Relaxed structures: Sc2PdZn5

In Sc2PdZn5, one Sc atom in 8 (10-fold site) was replaced by Y, Zr or Hf. All runs used one cell of 32 atoms, in which the atoms and the lattice relaxed.

Sc2PdZn5 (P21/m), relaxed in r2SCAN:
{"group": "P2_1/m", "cell": {"a": 3.543, "b": 9.034, "c": 8.533, "beta": 101.96}, "sites": [["Pd", "2e", 0.4593, 0.25, 0.9189], ["Sc", "2a", 0, 0, 0], ["Sc", "2e", 0.1706, 0.75, 0.341], ["Zn", "2e", 0.3878, 0.75, 0.7767], ["Zn", "4f", 0.2143, 0.1037, 0.4282], ["Zn", "4f", 0.367, 0.0203, 0.7344]]}

Sc2PdZn5 (P21/m), relaxed in r2SCAN+D3(BJ):
{"group": "P2_1/m", "cell": {"a": 3.509, "b": 8.981, "c": 8.475, "beta": 101.93}, "sites": [["Pd", "2e", 0.46, 0.25, 0.9203], ["Sc", "2a", 0, 0, 0], ["Sc", "2e", 0.1709, 0.75, 0.3416], ["Zn", "2e", 0.387, 0.75, 0.7748], ["Zn", "4f", 0.2144, 0.1036, 0.4284], ["Zn", "4f", 0.3671, 0.0205, 0.7346]]}

Y substituting for Sc (10-fold site) in Sc2PdZn5 (P21/m), 1 in 8, relaxed in r2SCAN:
32
Lattice="-7.1983 -0.0007 0 1.7987 -8.319 0 3.5991 0.0004 9.0618" pbc="T T T"
Sc -5.374 -8.303 0
Sc -3.625 -0.044 0.002
Zn -3.534 -6.114 0.156
Zn -0.066 -6.14 0.165
Zn -3.515 -3.498 0.911
Zn -0.088 -3.53 0.92
Pd -3.526 -7.661 2.265
Pd -0.079 -7.662 2.265
Sc -1.807 -5.482 2.265
Y 1.806 -5.402 2.265
Zn -5.413 -1.885 2.265
Zn -1.779 -1.861 2.265
Zn -3.515 -3.498 3.62
Zn -0.088 -3.53 3.611
Zn -3.534 -6.114 4.375
Zn -0.066 -6.14 4.365
Sc 1.824 -8.302 4.531
Sc -3.625 -0.044 4.529
Zn 1.774 -2.268 4.701
Zn -1.775 -2.149 4.75
Zn 1.787 -4.81 5.474
Zn -1.786 -4.738 5.492
Pd 1.798 -0.68 6.746
Zn 0 -6.468 6.795
Zn 3.599 -6.467 6.798
Sc -3.6 -2.838 6.777
Sc 0 -2.838 6.816
Pd -1.801 -0.681 6.847
Zn -1.812 -4.811 8.119
Zn 1.813 -4.738 8.101
Zn 1.824 -2.149 8.843
Zn -1.825 -2.268 8.892

Y substituting for Sc (10-fold site) in Sc2PdZn5 (P21/m), 1 in 8, relaxed in PBEsol:
32
Lattice="-7.1129 -0.0006 0 1.7775 -8.2882 0 3.5565 0.0003 9.0073" pbc="T T T"
Sc -5.315 -8.267 0.003
Sc -3.578 -0.049 0
Zn -3.484 -6.096 0.161
Zn -0.072 -6.12 0.17
Zn -3.483 -3.494 0.909
Zn -0.078 -3.533 0.921
Pd -3.473 -7.636 2.252
Pd -0.088 -7.636 2.252
Sc -1.786 -5.458 2.252
Y 1.785 -5.403 2.252
Zn -5.347 -1.88 2.252
Zn -1.756 -1.856 2.252
Zn -3.483 -3.494 3.595
Zn -0.078 -3.533 3.583
Zn -3.484 -6.096 4.343
Zn -0.072 -6.12 4.333
Sc 1.798 -8.267 4.5
Sc -3.578 -0.049 4.504
Zn 1.745 -2.248 4.681
Zn -1.746 -2.145 4.723
Zn 1.766 -4.781 5.434
Zn -1.765 -4.707 5.468
Sc -3.557 -2.82 6.73
Pd 1.777 -0.673 6.712
Zn 0 -6.441 6.754
Zn 3.557 -6.441 6.757
Sc -0.001 -2.82 6.781
Pd -1.78 -0.673 6.799
Zn 1.792 -4.707 8.043
Zn -1.791 -4.781 8.077
Zn -1.812 -2.248 8.83
Zn 1.81 -2.144 8.788

Zr substituting for Sc (10-fold site) in Sc2PdZn5 (P21/m), 1 in 8, relaxed in r2SCAN:
32
Lattice="-7.0685 -0.0012 0 1.7656 -8.3611 0 3.5342 0.0006 9.0446" pbc="T T T"
Zn -3.539 -6.15 0.188
Zn 0.003 -6.131 0.181
Zn -3.53 -3.602 0.922
Zn -0.004 -3.571 0.935
Pd -3.52 -7.705 2.261
Pd -0.019 -7.681 2.261
Sc -1.765 -5.512 2.261
Zr 1.765 -5.474 2.261
Zn -5.252 -1.892 2.261
Zn -1.825 -1.859 2.261
Zn -3.53 -3.602 3.6
Zn -0.004 -3.571 3.587
Zn -3.539 -6.15 4.335
Zn 0.003 -6.131 4.342
Sc -1.762 -8.355 4.534
Sc -0.007 -0.008 4.523
Zn -1.776 -2.231 4.703
Zn 1.775 -2.215 4.704
Zn 1.774 -4.765 5.441
Zn -1.775 -4.787 5.482
Zn 0.002 -6.497 6.784
Zn 3.536 -6.496 6.783
Sc -3.535 -2.842 6.795
Sc -0.001 -2.842 6.772
Pd -1.767 -0.679 6.777
Pd 1.767 -0.678 6.789
Zn -1.761 -4.766 8.126
Zn 1.759 -4.786 8.085
Zn -1.759 -2.216 8.863
Zn 1.758 -2.23 8.863
Sc 1.772 -8.355 9.033
Sc 3.528 -0.008 9.043

Zr substituting for Sc (10-fold site) in Sc2PdZn5 (P21/m), 1 in 8, relaxed in PBEsol:
32
Lattice="-6.9863 -0.0012 0 1.7451 -8.3328 0 3.4931 0.0006 8.9912" pbc="T T T"
Sc -0.006 -0.007 0
Zn -3.492 -6.132 0.192
Zn -0.001 -6.115 0.183
Zn -3.491 -3.599 0.924
Zn -0.001 -3.57 0.933
Pd -3.474 -7.681 2.248
Pd -0.024 -7.658 2.248
Sc -1.744 -5.494 2.248
Zr 1.744 -5.47 2.248
Zn -5.199 -1.882 2.248
Zn -1.797 -1.852 2.248
Zn -3.491 -3.599 3.572
Zn -0.001 -3.57 3.563
Zn -3.492 -6.132 4.304
Zn -0.001 -6.115 4.313
Sc -1.741 -8.326 4.512
Sc -0.006 -0.007 4.496
Zn -1.756 -2.219 4.68
Zn 1.757 -2.202 4.681
Zn 1.754 -4.741 5.41
Zn -1.754 -4.758 5.455
Zn -0.004 -6.478 6.746
Zn 3.489 -6.477 6.741
Sc 0 -2.826 6.731
Pd -1.747 -0.675 6.736
Sc -3.494 -2.827 6.756
Pd 1.746 -0.674 6.75
Zn 1.739 -4.758 8.031
Zn -1.74 -4.741 8.077
Zn -1.737 -2.203 8.805
Zn 1.737 -2.219 8.807
Sc 1.752 -8.326 8.975

Hf substituting for Sc (10-fold site) in Sc2PdZn5 (P21/m), 1 in 8, relaxed in r2SCAN:
32
Lattice="-7.0341 -0.0008 0 1.7575 -8.382 0 3.517 0.0004 9.042" pbc="T T T"
Zn -3.523 -6.162 0.184
Zn 0.005 -6.145 0.179
Zn -3.539 -3.62 0.931
Zn 0.024 -3.593 0.941
Pd -3.531 -7.702 2.261
Pd 0.009 -7.692 2.261
Sc -1.756 -5.515 2.261
Hf 1.756 -5.534 2.261
Zn -5.228 -1.864 2.261
Zn -1.815 -1.859 2.261
Zn -3.539 -3.62 3.59
Zn 0.024 -3.593 3.58
Zn -3.523 -6.162 4.337
Zn 0.005 -6.145 4.342
Sc -1.75 -8.375 4.528
Sc -0.009 -0.007 4.528
Zn -1.766 -2.251 4.692
Zn 1.767 -2.208 4.707
Zn 1.765 -4.769 5.441
Zn -1.766 -4.794 5.476
Zn 0.001 -6.52 6.782
Zn 3.518 -6.52 6.781
Sc -3.517 -2.85 6.792
Sc 0 -2.849 6.771
Pd -1.758 -0.683 6.765
Pd 1.759 -0.683 6.798
Zn -1.752 -4.77 8.122
Zn 1.751 -4.794 8.087
Zn 1.751 -2.25 8.871
Zn -1.75 -2.208 8.856
Sc 1.767 -8.375 9.035
Sc 3.508 -0.006 9.035

Hf substituting for Sc (10-fold site) in Sc2PdZn5 (P21/m), 1 in 8, relaxed in PBEsol:
32
Lattice="-6.954 -0.0009 0 1.7374 -8.356 0 3.477 0.0004 8.9901" pbc="T T T"
Zn -3.477 -6.146 0.185
Zn -0.001 -6.132 0.182
Zn -3.498 -3.615 0.931
Zn 0.021 -3.594 0.938
Pd -3.486 -7.68 2.248
Pd 0.004 -7.672 2.248
Sc -1.737 -5.502 2.248
Hf 1.737 -5.525 2.248
Zn -5.178 -1.855 2.248
Zn -1.781 -1.852 2.248
Zn -3.498 -3.615 3.564
Zn 0.021 -3.594 3.557
Zn -3.477 -6.146 4.31
Zn -0.001 -6.132 4.313
Sc -1.732 -8.35 4.506
Sc -0.008 -0.003 4.505
Zn -1.746 -2.236 4.671
Zn 1.745 -2.199 4.683
Zn -1.745 -4.766 5.45
Zn 1.743 -4.748 5.415
Zn 0.001 -6.504 6.742
Zn 3.478 -6.504 6.743
Sc 0 -2.834 6.734
Pd -1.738 -0.68 6.728
Sc -3.477 -2.835 6.751
Pd 1.739 -0.68 6.757
Zn 1.732 -4.765 8.035
Zn -1.734 -4.749 8.07
Zn -1.732 -2.2 8.802
Zn 1.731 -2.236 8.814
Sc 1.745 -8.35 8.979
Sc 3.469 -0.003 8.981

Hf substituting for Sc (10-fold site) in Sc2PdZn5 (P21/m), 1 in 8, relaxed in r2SCAN+D3(BJ):
32
Lattice="-6.9727 -0.0011 0 1.7418 -8.3228 0 3.4863 0.0005 8.9903" pbc="T T T"
Zn -3.491 -6.119 0.184
Zn 0.003 -6.105 0.18
Zn -3.503 -3.593 0.925
Zn 0.017 -3.57 0.933
Pd -3.502 -7.663 2.248
Pd 0.011 -7.652 2.248
Sc -1.742 -5.475 2.248
Hf 1.741 -5.483 2.248
Zn -5.192 -1.873 2.248
Zn -1.789 -1.863 2.248
Zn -3.503 -3.593 3.57
Zn 0.017 -3.57 3.562
Zn -3.491 -6.119 4.311
Zn 0.003 -6.105 4.316
Sc -1.737 -8.318 4.499
Sc -0.007 -0.005 4.504
Zn -1.75 -2.228 4.669
Zn 1.75 -2.194 4.68
Zn -1.75 -4.757 5.443
Zn 1.748 -4.736 5.411
Zn 0.001 -6.457 6.743
Zn 3.488 -6.457 6.742
Sc -0.001 -2.834 6.734
Pd -1.743 -0.666 6.73
Sc -3.487 -2.835 6.751
Pd 1.743 -0.665 6.756
Zn 1.737 -4.756 8.042
Zn -1.738 -4.736 8.074
Zn -1.737 -2.195 8.805
Zn 1.736 -2.228 8.816
Sc 1.749 -8.318 8.986
Sc 3.479 -0.004 8.981
